Computed properties of Hf2Ga (I4/mmm)

This crystal was modelled from Ti2Ga (I4/mmm) by replacing Ti by Hf.

Structure relaxed by r2SCAN in our DFT code. Relaxed separately: PBEsol (our DFT code).

Computing times, on virtual CPUs of a shared AMD EPYC server
Method | k-points | One run
r2SCAN (our DFT code) | 11×11×11 | 36 s on 1 CPU
r2SCAN (VASP) | 11×11×11 | not given
PBEsol (our DFT code) | 11×11×11 | 23 s on 1 CPU
rSCAN (VASP) | 11×11×11 | not given
HSE06 (our DFT code) | 9×9×9 | 39 s on 4 CPUs
RPA@r2SCAN (VASP) | n/a | not given
One run is the wall time to compute the 3-atom cell from scratch, at fixed geometry with those k-points, plus any analysis of its bands, orbitals and charges, which differs between methods. The RPA's time for a cell covers about twenty starts of its program, on the primitive cell and several k-meshes, which count as one run.

The plasma energy is the unscreened one, from the bands' slopes on the Fermi surface, which was sampled on a fine grid of its own, and not on the k-mesh. It is not the plasmon's energy, which is shifted by transitions between bands. Among metals that have been measured, Drude fits to optical data mostly come within 10% of such values for simple and noble metals. They are up to about 40% lower for transition metals and their compounds, and lower still for strongly correlated ones. The mean over directions is a root mean square, and can be far from the value in any one direction: here the values in the basal plane and along c differ by a factor of up to 1.9. Spin-orbit coupling can matter with Hf: in tests on metals with 5d elements, it lowered the plasma energy by 5% typically and 17% at most. The product ρλ of resistivity and mean free path follows from the Fermi surface alone, which was sampled on a fine grid of its own, and not on the k-mesh. It assumes one mean free path λ for all electrons, and gives neither ρ nor λ by itself. The smaller it is, the less resistivity a thin film's or wire's surfaces add. As a guide to real films it is rough: among metals that have been measured, fits to resistivity against thickness match it for some, and are larger for most, at times tenfold. The mean over directions is a harmonic one, and can be far from the value in any one direction: here the values in the basal plane and along c differ by a factor of up to 3.6. Spin-orbit coupling can matter with Hf: in tests on W and Pt, it raised ρλ by 10 to 25%.

data_Hf2Ga
_symmetry_space_group_name_H-M 'I4/mmm'
_symmetry_Int_Tables_number 139
_cell_length_a 3.336
_cell_length_b 3.336
_cell_length_c 10.644
_cell_angle_alpha 90
_cell_angle_beta 90
_cell_angle_gamma 90
loop_
_atom_site_label
_atom_site_fract_x
_atom_site_fract_y
_atom_site_fract_z
Hf1 0 0 0.3415
Ga1 0 0 0

Property | Method and value
Formation energy (eV/atom) | r2SCAN gives −0.369, PBEsol gives −0.347
Volume per atom (Å³) | r2SCAN gives 19.75, PBEsol gives 19.32
Drude plasma energy (mean over directions), in eV | r2SCAN gives 4.36, PBEsol gives 4.32
Resistivity times mean free path, ρλ (mean over directions), in 10⁻¹⁶ Ω m² | r2SCAN gives 17.1, PBEsol gives 15.5

It has no band gap in r2SCAN, and the states at the Fermi level are mainly Hf d. It has none in HSE06 either.

At 0 K, PBEsol finds an imaginary vibration in a supercell of 192 atoms, which may only come from too few k-points, though N12 in the program VASP finds no imaginary vibration at the zone centre. The RPA's numerical error is about 5 meV per atom in a crystal with a clear gap and 15 in one without, or at times three times that, so it doesn't resolve smaller differences. In RPA@r2SCAN (VASP), at the r2SCAN geometry, this crystal's formation energy from the elements is −0.337 eV/atom.